Relaxed structures: Zn4Se3Te

In Zn4Se3Te, a fraction x of the Se atoms was replaced by S. Every composition used one cell of 8 atoms with 3 of these sites, and the atoms and the lattice relaxed.

Zn4Se3Te (Pmm2), relaxed in LDA (GPAW):
{"group": "Pmm2", "cell": {"a": 4.023, "b": 8.033, "c": 5.449}, "sites": [["Se", "1a", 0, 0, 0.2658], ["Se", "2h", 0.5, 0.2469, 0.7266], ["Te", "1b", 0, 0.5, 0.3011], ["Zn", "1c", 0.5, 0, 0.0007], ["Zn", "1d", 0.5, 0.5, 0.9897], ["Zn", "2g", 0, 0.2472, 0.9948]]}

Zn4Se3Te (Pmm2), relaxed in BEEF-vdW (VASP) (doubtful: it relaxed to a cell whose proportions differ from the given one's by over 8%):
{"group": "Pmm2", "cell": {"a": 4.187, "b": 8.359, "c": 6.208}, "sites": [["Se", "1a", 0, 0, 0.2333], ["Se", "2h", 0.5, 0.2494, 0.7552], ["Te", "1b", 0, 0.5, 0.2747], ["Zn", "1c", 0.5, 0, 0.9952], ["Zn", "1d", 0.5, 0.5, 0.9955], ["Zn", "2g", 0, 0.2491, 0.9955]]}

Zn4Se2STe (Pm), relaxed in r2SCAN+rVV10 (our DFT code):
{"group": "Pm", "cell": {"a": 5.503, "b": 4.095, "c": 8.17, "beta": 90.61}, "sites": [["S", "1b", 0.2462, 0.5, 0.2485], ["Se", "1a", 0.7423, 0, 0.0004], ["Se", "1b", 0.2707, 0.5, 0.7548], ["Te", "1a", 0.7048, 0, 0.496], ["Zn", "1a", 0.0049, 0, 0.753], ["Zn", "1a", 0.0138, 0, 0.2476], ["Zn", "1b", 0.0033, 0.5, 0.0025], ["Zn", "1b", 0.014, 0.5, 0.4972]]}

Zn4Se2STe (Pm), relaxed in rVV10 (our DFT code):
{"group": "Pm", "cell": {"a": 5.451, "b": 4.174, "c": 8.326, "beta": 90.63}, "sites": [["S", "1b", 0.2547, 0.5, 0.2481], ["Se", "1a", 0.7324, 0, 0.0006], ["Se", "1b", 0.2803, 0.5, 0.7552], ["Te", "1a", 0.6971, 0, 0.4958], ["Zn", "1a", 0.0045, 0, 0.7534], ["Zn", "1a", 0.0137, 0, 0.2472], ["Zn", "1b", 0.0031, 0.5, 0.0027], ["Zn", "1b", 0.0142, 0.5, 0.497]]}

Zn4Se2STe (Pm), relaxed in LDA (GPAW):
{"group": "Pm", "cell": {"a": 5.357, "b": 4.002, "c": 7.986, "beta": 90.73}, "sites": [["S", "1b", 0.2544, 0.5, 0.2496], ["Se", "1a", 0.734, 0, 0.9995], ["Se", "1b", 0.2805, 0.5, 0.7548], ["Te", "1a", 0.6956, 0, 0.4958], ["Zn", "1a", 0.0054, 0, 0.7523], ["Zn", "1a", 0.0129, 0, 0.248], ["Zn", "1b", 0.0045, 0.5, 0.0024], ["Zn", "1b", 0.0128, 0.5, 0.4975]]}

Zn4Se2STe (Pm), relaxed in BEEF-vdW (VASP) (doubtful: it relaxed to a cell whose proportions differ from the given one's by over 8%):
{"group": "Pm", "cell": {"a": 6.106, "b": 4.162, "c": 8.302, "beta": 90.61}, "sites": [["S", "1b", 0.2239, 0.5, 0.2514], ["Se", "1a", 0.7666, 0, 0.9986], ["Se", "1b", 0.2541, 0.5, 0.7521], ["Te", "1a", 0.7228, 0, 0.4977], ["Zn", "1a", 0.008, 0, 0.7505], ["Zn", "1a", 0.0082, 0, 0.2495], ["Zn", "1b", 0.007, 0.5, 0.4987], ["Zn", "1b", 0.0093, 0.5, 0.0014]]}

Zn4SeS2Te (Pmm2), relaxed in r2SCAN+rVV10 (our DFT code):
{"group": "Pmm2", "cell": {"a": 4.077, "b": 8.136, "c": 5.361}, "sites": [["S", "2h", 0.5, 0.2468, 0.7461], ["Se", "1a", 0, 0, 0.261], ["Te", "1b", 0, 0.5, 0.2992], ["Zn", "1c", 0.5, 0, 0.9928], ["Zn", "1d", 0.5, 0.5, 0.9817], ["Zn", "2g", 0, 0.2472, 0.9866]]}

Zn4SeS2Te (Pmm2), relaxed in rVV10 (our DFT code):
{"group": "Pmm2", "cell": {"a": 4.151, "b": 8.285, "c": 5.326}, "sites": [["S", "2h", 0.5, 0.2466, 0.738], ["Se", "1a", 0, 0, 0.2699], ["Te", "1b", 0, 0.5, 0.3061], ["Zn", "1c", 0.5, 0, 0.9926], ["Zn", "1d", 0.5, 0.5, 0.9818], ["Zn", "2g", 0, 0.2469, 0.9868]]}

Zn4SeS2Te (Pmm2), relaxed in BEEF-vdW (VASP) (doubtful: it relaxed to a cell whose proportions differ from the given one's by over 8%):
{"group": "Pmm2", "cell": {"a": 4.137, "b": 8.255, "c": 5.951}, "sites": [["S", "2h", 0.5, 0.2498, 0.7652], ["Se", "1a", 0, 0, 0.236], ["Te", "1b", 0, 0.5, 0.2813], ["Zn", "1c", 0.5, 0, 0.9866], ["Zn", "1d", 0.5, 0.5, 0.9896], ["Zn", "2g", 0, 0.2496, 0.9881]]}

Zn4SeS2Te (Pmm2), relaxed in LDA (CP2K):
{"group": "Pmm2", "cell": {"a": 3.999, "b": 7.982, "c": 5.284}, "sites": [["S", "2h", 0.5, 0.247, 0.739], ["Se", "1a", 0, 0, 0.2688], ["Te", "1b", 0, 0.5, 0.3062], ["Zn", "1c", 0.5, 0, 0.9928], ["Zn", "1d", 0.5, 0.5, 0.9811], ["Zn", "2g", 0, 0.247, 0.9865]]}

Zn4S3Te (Pmm2), relaxed in r2SCAN+rVV10 (our DFT code):
{"group": "Pmm2", "cell": {"a": 4.062, "b": 8.079, "c": 5.307}, "sites": [["S", "1a", 0, 0, 0.2384], ["S", "2h", 0.5, 0.2453, 0.7468], ["Te", "1b", 0, 0.5, 0.3048], ["Zn", "1c", 0.5, 0, 0.0009], ["Zn", "1d", 0.5, 0.5, 0.9825], ["Zn", "2g", 0, 0.2453, 0.9898]]}

Zn4S3Te (Pmm2), relaxed in rVV10 (our DFT code):
{"group": "Pmm2", "cell": {"a": 4.135, "b": 8.222, "c": 5.269}, "sites": [["S", "1a", 0, 0, 0.2458], ["S", "2h", 0.5, 0.245, 0.739], ["Te", "1b", 0, 0.5, 0.3122], ["Zn", "1c", 0.5, 0, 0.0001], ["Zn", "1d", 0.5, 0.5, 0.983], ["Zn", "2g", 0, 0.2449, 0.9904]]}

Zn4S3Te (Pmm2), relaxed in LDA (GPAW):
{"group": "Pmm2", "cell": {"a": 3.961, "b": 7.886, "c": 5.205}, "sites": [["S", "1a", 0, 0, 0.2446], ["S", "2h", 0.5, 0.2465, 0.7388], ["Te", "1b", 0, 0.5, 0.3139], ["Zn", "1c", 0.5, 0, 0.9983], ["Zn", "1d", 0.5, 0.5, 0.9848], ["Zn", "2g", 0, 0.2463, 0.9905]]}

Zn4S3Te (Pmm2), relaxed in BEEF-vdW (VASP) (doubtful: it relaxed to a cell whose proportions differ from the given one's by over 8%):
{"group": "Pmm2", "cell": {"a": 4.118, "b": 8.192, "c": 5.872}, "sites": [["S", "1a", 0, 0, 0.2122], ["S", "2h", 0.5, 0.2495, 0.7653], ["Te", "1b", 0, 0.5, 0.2904], ["Zn", "1c", 0.5, 0, 0.9907], ["Zn", "1d", 0.5, 0.5, 0.9928], ["Zn", "2g", 0, 0.2489, 0.9917]]}
